Trigonal VTiPtSe6 from first principles

VTiPtSe6 was built from VSnPtSe6 (P3m1; itself made from SnSe2 by substitution) by replacing Sn by Ti.

Method
We optimised the atoms and lattice with plane-wave rev-vdW-DF2 in VASP, keeping the symmetry.

Computing times, on virtual CPUs of a shared Intel Xeon server
Method | k-points | One run
rev-vdW-DF2 (VASP) | 10×10×2 | 2.5 min on 8 CPUs
r2SCAN+rVV10 (VASP) | 10×10×2 | 45 min on 1 CPU
One run is the wall time to compute the 9-atom cell from scratch, at fixed geometry with those k-points, plus any analysis of its bands, orbitals and charges, which differs between methods.

The density of states is a broadened average over interpolated bands, and can be 20% or more from the value at the Fermi level itself. The spins were started parallel, and another order may lie lower.

Structure
The crystal is trigonal (P3m1). Its primitive cell in POSCAR format:
VTiPtSe6
1.0
-1.7926 3.1049 0
-1.7926 -3.1049 0
0 0 17.0921
V Se Ti Pt
1 6 1 1
Direct
0 0 0.6618
0.6667 0.3333 0.2543
0.3333 0.6667 0.0909
0.6667 0.3333 0.5763
0.3333 0.6667 0.4185
0.6667 0.3333 0.9126
0.3333 0.6667 0.7471
0 0 0.0018
0 0 0.3366

Properties
Property | rev-vdW-DF2
Formation energy (eV/atom) | −0.710
Spin moment per atom (μB) | 0.12
Volume per atom (Å³) | 21.14
Density of states at E_F (states/eV per atom) | 0.41

It has no band gap in rev-vdW-DF2, and the states at the Fermi level are mainly V d, Se p and Ti d.